Relaxed structures: ZrPtSi4

In ZrPtSi4, every Pt atom was replaced by Co, Ru or Pd. Each began in the structure of ZrPtSi4, and the atoms and the lattice relaxed within its symmetry.

ZrRuSi4 (Amm2), unstable to distortion according to a learned potential, relaxed in PBEsol (VASP):
{"group": "Amm2", "cell": {"a": 3.641, "b": 3.635, "c": 13.231}, "sites": [["Ru", "2a", 0, 0, 0.1067], ["Si", "2a", 0, 0, 0.4526], ["Si", "2a", 0, 0, 0.7374], ["Si", "2b", 0.5, 0, 0.2351], ["Si", "2b", 0.5, 0, 0.5745], ["Zr", "2b", 0.5, 0, 0.8937]]}

ZrPdSi4 (Amm2), unstable to distortion according to a learned potential, relaxed in PBEsol (VASP):
{"group": "Amm2", "cell": {"a": 3.696, "b": 3.768, "c": 13.165}, "sites": [["Pd", "2a", 0, 0, 0.1075], ["Si", "2a", 0, 0, 0.4432], ["Si", "2a", 0, 0, 0.74], ["Si", "2b", 0.5, 0, 0.2424], ["Si", "2b", 0.5, 0, 0.5703], ["Zr", "2b", 0.5, 0, 0.8967]]}

ZrCoSi4 (Amm2), held on the lattice of ZrPtSi4, relaxed in PBEsol (VASP):
{"group": "Amm2", "cell": {"a": 4.139, "b": 3.554, "c": 12.413}, "sites": [["Co", "2a", 0, 0, 0.1006], ["Si", "2a", 0, 0, 0.4647], ["Si", "2a", 0, 0, 0.7316], ["Si", "2b", 0.5, 0, 0.222], ["Si", "2b", 0.5, 0, 0.5789], ["Zr", "2b", 0.5, 0, 0.9022]]}
